Computed properties of InGa2Te2Se (Cm)

The starting structure is that of GaTe (C2/m), with 1/3 of the Ga replaced by In and 1/3 of the Te replaced by Se in one ordered arrangement.

HSE06+D3: hybrid DFT (VASP), gave the structure
r2SCAN+D3(BJ): meta-GGA DFT (VASP), relaxed for itself

Computing times, on virtual CPUs of a shared Intel Xeon server
Method | k-points | One run
HSE06+D3 (VASP) | 3×3×2 | not given
r2SCAN+D3(BJ) (VASP) | 6×6×3 | not given
TASK (VASP) | 6×6×3 | not given
r2SCAN (GPAW) | 6×6×3 | 24 min on 8 CPUs
One run is the wall time to compute the 12-atom cell from scratch, at fixed geometry with those k-points, plus any analysis of its bands, orbitals and charges, which differs between methods. Semilocal runs correct the energies, forces and stresses of HSE06+D3 (VASP) for a coarse k-mesh, and a single run's time leaves them out.

Spin-orbit coupling is left out of the properties listed below, though the crystal holds Te. HSE06+D3 (VASP): In tests on layered crystals, this functional mostly had a layer's own lattice within 1%, but put the layers 2 to 3% too far apart. The HSE06+D3 k-mesh is coarse, which can put its gap about 0.1 eV off.

Band gap (eV): HSE06+D3 gives 1.62, r2SCAN+D3(BJ) gives 1.21
Formation energy (eV/atom): r2SCAN+D3(BJ) gives −0.477
Volume per atom (Å³): HSE06+D3 gives 31.05, r2SCAN+D3(BJ) gives 30.49

In HSE06+D3 the gap is indirect. Rev-vdW-DF2 in the program VASP disagrees on the band gap, giving 0.60 eV.

At 0 K, the machine-learned potential PET-MAD-S 1.6+D3(BJ) finds no imaginary vibration in a supercell of 24 atoms.

{"space_group": "Cm (No. 8)", "abc_angstrom": [17.76, 4.068, 10.87], "angles": [90, 108.37, 90], "sites": [["Ga", "2a", 0.1399, 0, 0.4017], ["Ga", "2a", 0.2478, 0, 0.3039], ["Ga", "2a", 0.4357, 0, 0.9226], ["Ga", "2a", 0.5672, 0, 0.0858], ["Se", "2a", 0.4591, 0, 0.7086], ["Se", "2a", 0.5567, 0, 0.307], ["In", "2a", 0.8671, 0, 0.5945], ["In", "2a", 0.7438, 0, 0.695], ["Te", "2a", 0.8451, 0, 0.9556], ["Te", "2a", 0.1582, 0, 0.0557], ["Te", "2a", 0.849, 0, 0.3282], ["Te", "2a", 0.1303, 0, 0.6413]]}